Relaxed structures: Mg2Sc3GaO8

In Mg2Sc3GaO8, one O atom in 16 (site 5 of 8) was replaced by N, S or Cl. All runs used one cell of 28 atoms, in which the atoms and the lattice relaxed.

Mg2Sc3GaO8 (Cm), relaxed in r2SCAN+D3(BJ)-ATM:
{"group": "Cm", "cell": {"a": 16.988, "b": 3.33, "c": 5.77, "beta": 96.43}, "sites": [["Ga", "2a", 0.3204, 0.5, 0.6075], ["Mg", "2a", 0.172, 0, 0.3933], ["Mg", "2a", 0.1726, 0.5, 0.8871], ["O", "2a", 0.0548, 0, 0.357], ["O", "2a", 0.0555, 0.5, 0.8457], ["O", "2a", 0.1963, 0, 0.0672], ["O", "2a", 0.2025, 0.5, 0.5641], ["O", "2a", 0.3135, 0.5, 0.9265], ["O", "2a", 0.3174, 0, 0.4521], ["O", "2a", 0.4354, 0.5, 0.6478], ["O", "2a", 0.4413, 0, 0.1442], ["Sc", "2a", 0.0015, 0, 0.0002], ["Sc", "2a", 0.3204, 0, 0.1077], ["Sc", "2a", 0.4964, 0, 0.4995]]}

N substituting for O (site 5 of 8) in Mg2Sc3GaO8 (Cm), 1 in 16, spin-polarized, relaxed in r2SCAN:
28
Lattice="-0.0429 6.6689 -0.0447 0.6894 -3.3002 -5.748 -8.5568 -1.6129 0.0685" pbc="T T T"
Sc 0.65 -0.028 -5.749
O -4.756 -1.615 -5.3
O -4.78 1.723 -5.315
Mg -2.362 -1.604 -5.077
Mg -2.347 1.73 -5.075
O -0.383 -1.666 -4.897
O -0.367 1.673 -4.875
O -6.994 -1.633 -3.693
O -7.013 1.76 -3.732
Ga -5.065 -1.59 -3.462
Ga -5.091 1.747 -3.48
O -3.113 -1.556 -3.223
O -3.108 1.744 -3.222
Sc -8.154 -3.271 -2.865
Sc -8.067 0.063 -2.823
O -5.212 0.085 -2.575
O -5.114 3.42 -2.572
Mg -2.637 0.087 -2.231
Mg -2.813 3.453 -2.229
O -0.667 0.016 -2.079
N -0.747 3.332 -2.097
O -7.44 0.01 -0.758
O -7.519 3.32 -0.85
Sc -5.406 0.016 -0.582
Sc -5.466 3.355 -0.596
O -3.317 0.012 -0.365
O -3.395 3.365 -0.344
Sc -0.063 6.631 -0.071

N substituting for O (site 5 of 8) in Mg2Sc3GaO8 (Cm), 1 in 16, spin-polarized, relaxed in PBEsol:
28
Lattice="-0.0449 6.6633 -0.0476 0.6912 -3.295 -5.7367 -8.5332 -1.6089 0.0731" pbc="T T T"
Sc 0.65 -0.026 -5.739
O -4.737 -1.611 -5.297
O -4.774 1.72 -5.315
Mg -2.355 -1.602 -5.068
Mg -2.333 1.733 -5.068
O -0.375 -1.668 -4.887
O -0.354 1.675 -4.863
O -6.981 -1.627 -3.691
O -7.002 1.765 -3.73
Ga -5.055 -1.585 -3.455
Ga -5.083 1.751 -3.475
O -3.104 -1.551 -3.213
O -3.101 1.746 -3.217
Sc -8.13 -3.265 -2.852
Sc -8.045 0.074 -2.806
O -5.213 0.091 -2.563
O -5.11 3.421 -2.562
Mg -2.623 0.093 -2.222
Mg -2.785 3.455 -2.222
O -0.651 0.017 -2.071
N -0.716 3.335 -2.093
O -7.504 3.312 -0.847
O -7.425 0.013 -0.745
Sc -5.397 0.015 -0.58
Sc -5.451 3.35 -0.598
O -3.315 0.01 -0.364
O -3.387 3.362 -0.344
Sc -0.062 6.627 -0.07

N substituting for O (site 5 of 8) in Mg2Sc3GaO8 (Cm), 1 in 16, spin-polarized, relaxed in r2SCAN+D3(BJ)-ATM:
28
Lattice="-0.0433 6.6558 -0.0451 0.6872 -3.2934 -5.7377 -8.5293 -1.6091 0.0682" pbc="T T T"
Sc 0.645 -0.026 -5.74
O -4.736 -1.612 -5.29
O -4.759 1.72 -5.304
Mg -2.358 -1.601 -5.069
Mg -2.342 1.726 -5.067
O -0.386 -1.663 -4.887
O -0.368 1.669 -4.865
O -6.972 -1.63 -3.688
O -6.992 1.759 -3.727
Ga -5.048 -1.587 -3.456
Ga -5.074 1.745 -3.474
O -3.101 -1.552 -3.217
O -3.095 1.742 -3.215
Sc -8.13 -3.261 -2.861
Sc -8.041 0.063 -2.819
O -5.195 0.086 -2.571
O -5.099 3.414 -2.568
Mg -2.629 0.088 -2.228
Mg -2.803 3.448 -2.227
O -0.666 0.017 -2.077
N -0.745 3.324 -2.092
O -7.417 0.01 -0.755
O -7.497 3.315 -0.849
Sc -5.388 0.016 -0.581
Sc -5.448 3.348 -0.596
O -3.302 0.012 -0.366
O -3.38 3.358 -0.346
Sc -0.069 6.619 -0.071

S substituting for O (site 5 of 8) in Mg2Sc3GaO8 (Cm), 1 in 16, relaxed in r2SCAN:
28
Lattice="-0.0129 6.7129 -0.0023 0.6691 -3.3557 -5.7652 -8.838 -1.6618 0.0198" pbc="T T T"
Sc -8.015 -1.673 -5.657
O -5.071 -1.677 -5.345
O -5.037 1.714 -5.349
Mg -2.346 -1.644 -5.089
Mg -2.344 1.674 -5.066
O -0.339 -1.649 -4.888
O -0.305 1.636 -4.879
O -7.187 -1.713 -3.708
O -7.233 1.73 -3.723
Ga -5.222 -1.632 -3.499
Ga -5.3 1.67 -3.513
O -3.305 -1.583 -3.273
O -3.357 1.61 -3.272
Sc -8.326 -3.268 -2.893
Sc -8.166 -0.053 -2.872
O -5.524 0.007 -2.606
O -5.287 3.383 -2.584
Mg -3.249 3.364 -2.29
Mg -2.648 0.031 -2.235
O -0.637 -0.005 -2.077
S -0.979 3.289 -2.131
O -7.644 -0.01 -0.802
O -7.673 3.381 -0.839
Sc -5.558 0.013 -0.599
Sc -5.642 3.379 -0.568
O -3.431 0.014 -0.365
O -3.584 3.371 -0.308
Sc -8.801 -1.661 0.005

S substituting for O (site 5 of 8) in Mg2Sc3GaO8 (Cm), 1 in 16, relaxed in PBEsol:
28
Lattice="-0.018 6.7041 -0.0026 0.6748 -3.3515 -5.7527 -8.8143 -1.6529 0.0274" pbc="T T T"
Sc -7.992 -1.666 -5.642
O -5.047 -1.671 -5.336
O -5.033 1.717 -5.343
Mg -2.334 -1.638 -5.072
Mg -2.326 1.68 -5.046
O -0.326 -1.652 -4.882
O -0.286 1.634 -4.873
O -7.17 -1.714 -3.704
O -7.222 1.739 -3.712
Ga -5.206 -1.624 -3.486
Ga -5.29 1.676 -3.501
O -3.291 -1.571 -3.254
O -3.353 1.612 -3.257
Sc -8.3 -3.259 -2.881
Sc -8.114 -0.05 -2.857
O -5.547 0.011 -2.594
O -5.282 3.385 -2.565
Mg -3.238 3.369 -2.27
Mg -2.626 0.041 -2.22
O -0.617 -0.008 -2.07
S -0.967 3.266 -2.143
O -7.627 0 -0.791
O -7.66 3.373 -0.834
Sc -5.547 0.018 -0.593
Sc -5.635 3.379 -0.562
O -3.43 0.017 -0.361
O -3.58 3.376 -0.296
Sc -8.787 5.049 0.009

S substituting for O (site 5 of 8) in Mg2Sc3GaO8 (Cm), 1 in 16, relaxed in r2SCAN+D3(BJ)-ATM:
28
Lattice="-0.0141 6.6988 -0.0021 0.6693 -3.349 -5.7518 -8.8137 -1.6567 0.0219" pbc="T T T"
Sc -7.998 -1.669 -5.644
O -5.046 -1.673 -5.331
O -5.019 1.712 -5.335
Mg -2.342 -1.64 -5.074
Mg -2.338 1.672 -5.05
O -0.342 -1.646 -4.878
O -0.306 1.632 -4.869
O -7.165 -1.711 -3.702
O -7.214 1.73 -3.716
Ga -5.207 -1.628 -3.489
Ga -5.286 1.669 -3.503
O -3.293 -1.577 -3.26
O -3.348 1.607 -3.26
Sc -8.303 -3.26 -2.885
Sc -8.136 -0.052 -2.864
O -5.517 0.008 -2.601
O -5.274 3.376 -2.576
Mg -3.24 3.359 -2.281
Mg -2.636 0.033 -2.228
O -0.634 -0.005 -2.074
S -0.977 3.277 -2.132
O -7.622 -0.008 -0.796
O -7.654 3.374 -0.834
Sc -5.539 0.014 -0.597
Sc -5.627 3.373 -0.565
O -3.418 0.014 -0.363
O -3.571 3.367 -0.305
Sc -8.782 -1.656 0.007

Cl substituting for O (site 5 of 8) in Mg2Sc3GaO8 (Cm), 1 in 16, relaxed in r2SCAN:
28
Lattice="-0.0111 6.7449 0.0009 0.6537 -3.3743 -5.7766 -8.8389 -1.6716 -0.0023" pbc="T T T"
Sc -8.151 1.702 -5.77
Sc -7.979 -1.68 -5.626
O -5.07 -1.685 -5.328
O -5.115 1.722 -5.344
Mg -2.387 -1.653 -5.142
Mg -2.363 1.67 -5.114
O -0.375 -1.651 -4.904
O -0.315 1.643 -4.884
O -7.242 -1.747 -3.742
O -7.354 1.753 -3.726
Ga -5.152 -1.639 -3.469
Ga -5.312 1.687 -3.498
O -3.2 -1.618 -3.277
O -3.28 1.62 -3.299
Sc -8.331 -3.251 -2.945
Sc -8.08 -0.079 -2.899
O -5.619 0.009 -2.665
O -5.299 3.391 -2.607
Mg -2.624 0.031 -2.263
Mg -3.291 3.357 -2.322
O -0.629 0.009 -2.056
Cl -1.005 3.277 -2.098
O -7.707 3.348 -0.882
O -7.675 0.039 -0.826
Sc -5.556 0.014 -0.646
Sc -5.659 3.399 -0.587
O -3.44 0.008 -0.403
O -3.564 3.391 -0.354

Cl substituting for O (site 5 of 8) in Mg2Sc3GaO8 (Cm), 1 in 16, relaxed in PBEsol:
28
Lattice="-0.0121 6.7392 0.0002 0.6542 -3.3709 -5.7663 -8.8139 -1.6688 0.0007" pbc="T T T"
Sc -8.106 1.702 -5.755
Sc -7.939 -1.676 -5.613
O -5.078 -1.681 -5.329
O -5.123 1.721 -5.349
Mg -2.365 -1.652 -5.136
Mg -2.343 1.671 -5.107
O -0.355 -1.651 -4.897
O -0.294 1.643 -4.876
O -7.229 -1.745 -3.73
O -7.343 1.754 -3.714
Ga -5.132 -1.632 -3.462
Ga -5.301 1.687 -3.488
O -3.179 -1.616 -3.274
O -3.273 1.619 -3.299
Sc -8.308 -3.243 -2.937
Sc -8.048 -0.078 -2.889
O -5.629 0.006 -2.647
O -5.295 3.396 -2.59
Mg -2.609 0.033 -2.257
Mg -3.279 3.355 -2.315
Cl -0.99 3.267 -2.09
O -0.612 0.01 -2.048
O -7.691 3.343 -0.884
O -7.658 0.04 -0.821
Sc -5.546 0.018 -0.637
Sc -5.648 3.394 -0.583
O -3.442 0.008 -0.403
O -3.562 3.389 -0.348

Cl substituting for O (site 5 of 8) in Mg2Sc3GaO8 (Cm), 1 in 16, relaxed in r2SCAN+D3(BJ)-ATM:
28
Lattice="-0.0155 6.7348 -0.0001 0.6548 -3.3688 -5.7604 -8.7926 -1.6632 0.0014" pbc="T T T"
Sc -8.113 1.713 -5.749
Sc -7.949 -1.671 -5.614
O -5.002 -1.681 -5.298
O -5.109 1.723 -5.319
Mg -2.407 -1.648 -5.117
Mg -2.337 1.669 -5.098
O -0.381 -1.64 -4.887
O -0.31 1.64 -4.871
O -7.184 -1.736 -3.74
O -7.335 1.762 -3.722
Ga -5.273 1.686 -3.507
Ga -5.145 -1.633 -3.419
O -3.255 1.613 -3.289
O -3.192 -1.612 -3.247
Sc -8.269 -3.24 -2.931
Sc -8.023 -0.067 -2.886
O -5.608 0.067 -2.668
O -5.28 3.329 -2.61
Mg -2.603 0.03 -2.252
Mg -3.277 3.355 -2.313
O -0.612 0.012 -2.058
Cl -1.001 3.272 -2.114
O -7.675 3.329 -0.881
O -7.641 0.062 -0.82
Sc -5.52 -0.017 -0.641
Sc -5.629 3.428 -0.587
O -3.408 0.006 -0.396
O -3.538 3.393 -0.352
